Relaxed structures: Ir2CoAl3

A uniaxial stress strained Ir2CoAl3 along [010]. Positive strain is tensile. Indices refer to the conventional cell of the ordered crystal (C2/m). On the cubic axes of the simpler crystal in which Co and Ir aren't told apart, [010] is of the type <110>. The atoms and the rest of the lattice relaxed, so that the only stress is the imposed one.

Ir2CoAl3 (C2/m), -2.4% uniaxial strain along [010], spin-polarized, relaxed in PBEsol (VASP):
{"group": "C2/m", "cell": {"a": 12.435, "b": 4.059, "c": 7.322, "beta": 124.58}, "sites": [["Al", "2b", 0, 0.5, 0], ["Al", "2c", 0, 0, 0.5], ["Al", "4i", 0.1589, 0, 0], ["Al", "4i", 0.1681, 0.5, 0.4954], ["Co", "4i", 0.0848, 0, 0.2541], ["Ir", "4i", 0.0815, 0.5, 0.7494], ["Ir", "4i", 0.2484, 0.5, 0.2481]]}

Ir2CoAl3 (C2/m), -1.2% uniaxial strain along [010], spin-polarized, relaxed in PBEsol (VASP):
{"group": "C2/m", "cell": {"a": 12.445, "b": 4.109, "c": 7.276, "beta": 124.86}, "sites": [["Al", "2b", 0, 0.5, 0], ["Al", "2c", 0, 0, 0.5], ["Al", "4i", 0.1589, 0, 0.0001], ["Al", "4i", 0.1682, 0.5, 0.4958], ["Co", "4i", 0.0846, 0, 0.2537], ["Ir", "4i", 0.0819, 0.5, 0.7495], ["Ir", "4i", 0.2488, 0.5, 0.2484]]}

Ir2CoAl3 (C2/m), +1.2% uniaxial strain along [010], spin-polarized, relaxed in PBEsol (VASP):
{"group": "C2/m", "cell": {"a": 12.459, "b": 4.208, "c": 7.201, "beta": 125.3}, "sites": [["Al", "2b", 0, 0.5, 0], ["Al", "2c", 0, 0, 0.5], ["Al", "4i", 0.1592, 0, 0.318], ["Al", "4i", 0.1683, 0.5, 0.8401], ["Co", "4i", 0.0841, 0, 0.9158], ["Ir", "4i", 0.0825, 0.5, 0.415], ["Ir", "4i", 0.2496, 0.5, 0.2496]]}

Ir2CoAl3 (C2/m), +2.4% uniaxial strain along [010], spin-polarized, relaxed in PBEsol (VASP):
{"group": "C2/m", "cell": {"a": 12.402, "b": 4.258, "c": 7.175, "beta": 125.1}, "sites": [["Al", "2b", 0, 0.5, 0], ["Al", "2c", 0, 0, 0.5], ["Al", "4i", 0.1593, 0, 0.3181], ["Al", "4i", 0.1685, 0.5, 0.8399], ["Co", "4i", 0.0839, 0, 0.9158], ["Ir", "4i", 0.0827, 0.5, 0.4153], ["Ir", "4i", 0.25, 0.5, 0.2498]]}

Ir2CoAl3 (C2/m), +2.4% uniaxial strain along [010], other dimensions held, spin-polarized, relaxed in PBEsol (VASP):
{"group": "C2/m", "cell": {"a": 12.464, "b": 4.258, "c": 7.233, "beta": 125.16}, "sites": [["Al", "2b", 0, 0.5, 0], ["Al", "2c", 0, 0, 0.5], ["Al", "4i", 0.1594, 0, 0.0003], ["Al", "4i", 0.1686, 0.5, 0.4973], ["Co", "4i", 0.0841, 0, 0.2526], ["Ir", "4i", 0.0825, 0.5, 0.7499], ["Ir", "4i", 0.2496, 0.5, 0.2494]]}
